Crystal record: WV2O6 (P42/mnm)

The starting structure is Materials Project mp-20312.

VASP relaxed the atoms and the lattice in PBE+U, with PBE PAW potentials (O, V_pv, W_sv), a 520 eV cutoff, Gaussian smearing of 0.05 eV, U = 3.25 eV on V d, U = 6.2 eV on W d and 5×5×3 k-points along the computed cell's own vectors. r2SCAN was run once at that geometry, with no U, from the same starting spins. The spins are collinear and spin–orbit coupling is left out, so no moment has an orbital part. An atom's moment is the part within a sphere round it, so the atoms' moments needn't add up to the cell's. In a test, such moments on V to Ni lay typically 0.2 to 0.4 μB from measured ordered moments. In a test, a search of spin orders like the one below ended with antiparallel spins for three in four known antiferromagnets, and with parallel ones for seven in eight ferromagnets.

Computing times, on virtual CPUs of a shared server
Method | k-points | Work | Runs | Total CPU time
PBE+U (VASP) | 5×5×3 | 1 cell of 18 atoms, relaxed | 4 | 25 min
r2SCAN (VASP) | 5×5×3 | 1 cell of 18 atoms, fixed geometry | 1 | 19 min
A total includes any relaxation, mostly from another method's geometry, and further runs for band edges, spin states, other properties or references, whose cells and meshes can differ.

The PBE+U formation energy is against the pure elements, each relaxed by the same method but with no U on V or W. It includes the fitted corrections of Wang et al. (2021) that the Materials Project uses: −0.687 eV for each O, −1.700 eV for each V and −4.438 eV for each W. In a test on known compounds, such values lay typically 0.05 eV per atom from measured enthalpies, and over 0.18 in one case of ten. It doesn't show whether the crystal is stable against other compounds.

The crystal is tetragonal, P42/mnm (No. 136), with a = 4.690 Å, c = 9.214 Å. These and the sites are of the conventional cell, and the computed one has 18 atoms.

Element | Site | Position | Spin moment in PBE+U (μB) | Spin moment in r2SCAN (μB)
O | 4f | 0.2940, 0.2940, 0 | −0.02 | −0.03
O | 8j | 0.3042, 0.3042, 0.3413 | −0.02 | −0.03
V | 4e | 0, 0, 0.3339 | 1.90 | 1.84
W | 2a | 0, 0, 0 | 0.11 | 0.22

Net spin moment of the 18-atom cell: PBE+U gives 8.00 μB, r2SCAN gives 8.00 μB
Formation energy: PBE+U gives −2.437 eV/atom
Volume: PBE+U gives 11.26 Å³ per atom

In PBE+U the state given has parallel spins, and a gap at the computed k-points. Its spins started with sizes of 3 μB on V and 0.6 μB on W. The crystal was first relaxed from a start with parallel spins, and two other patterns of signs were then tried at that geometry. The first state is the one given. The nearest other had antiparallel spins that cancel, and lay 5 meV per atom of V above it. So small a difference leaves the true order open. The relaxation kept the symmetry of the atoms and their starting spins. Any distortions of under 0.02 Å were then averaged out.

The measured lattice constant a is 4.6213 Å (Hodeau et al., 1978; one of 2 reports), while PBE+U gives 4.690 Å. The measured lattice constant c is 8.8864 Å (Hodeau et al., 1978; one of 2 reports), while PBE+U gives 9.214 Å. The measured ordered moment of V is 0.9 μB (Fruchart et al., 1980; one of 2 reports; it includes the orbital moment), while PBE+U gives 1.90 μB.